Trigonal LiIr2AuO6 from first principles

This crystal was derived from LiIr2AgO6 (R3; itself made from LiOsO3 by substitution) by replacing Ag by Au.

We optimised the atoms and lattice with plane-wave PBEsol in VASP, keeping the symmetry. For comparison we relaxed it with the machine-learned potential MACE-MPA-0.

Computing times, on virtual CPUs of a shared AMD EPYC server
Method | k-points | One run
PBEsol (VASP) | 7×7×7 | 3.5 min on 1 CPU
LAK (VASP) | 7×7×7 | 8 min on 2 CPUs
mBEEF (VASP) | 7×7×7 | 3.1 min on 8 CPUs
RPA@r2SCAN (VASP) | n/a | 2 h on 16 CPUs
MACE-MPA-0 | n/a | under 1 s on 1 CPU
One run is the wall time to compute the 10-atom cell from scratch, at fixed geometry with those k-points, plus any analysis of its bands, orbitals and charges, which differs between methods. The RPA's time for a cell covers about twenty starts of its program, on the primitive cell and several k-meshes, which count as one run.

A machine-learned potential finds that this structure, once disturbed, distorts and gains at least 22 meV per atom. The density of states is a broadened average over interpolated bands, and can be 20% or more from the value at the Fermi level itself.

The crystal is trigonal (R3). Its primitive cell in fractional coordinates:
a, b, c = 5.42, 5.42, 5.42 Å; α, β, γ = 57.89°, 57.89°, 57.89°
Li 0.7601 0.7601 0.7601
O 0.8612 0.6491 0.254
O 0.6491 0.254 0.8612
O 0.254 0.8612 0.6491
O 0.384 0.7555 0.126
O 0.7555 0.126 0.384
O 0.126 0.384 0.7555
Au 0.2554 0.2554 0.2554
Ir 0.5023 0.5023 0.5023
Ir 0.0079 0.0079 0.0079

Property | PBEsol | MACE-MPA-0
Formation energy (eV/atom) | −0.677 | −0.753
Volume per atom (Å³) | 10.72 | 11.05
Bulk modulus (GPa) | n/a | 169
Density of states at E_F (states/eV per atom) | 0.62 | n/a

It has no band gap in PBEsol, and the states at the Fermi level are mainly Ir d and O p.

At 0 K, MACE-MPA-0 finds no imaginary vibration in a supercell of 80 atoms. The RPA's numerical error is about 5 meV per atom in a crystal with a clear gap and 15 in one without, or at times three times that, so it doesn't resolve smaller differences. In RPA@r2SCAN (VASP), at the PBEsol geometry and so with some strain energy, this crystal's formation energy from the elements is −0.567 eV/atom.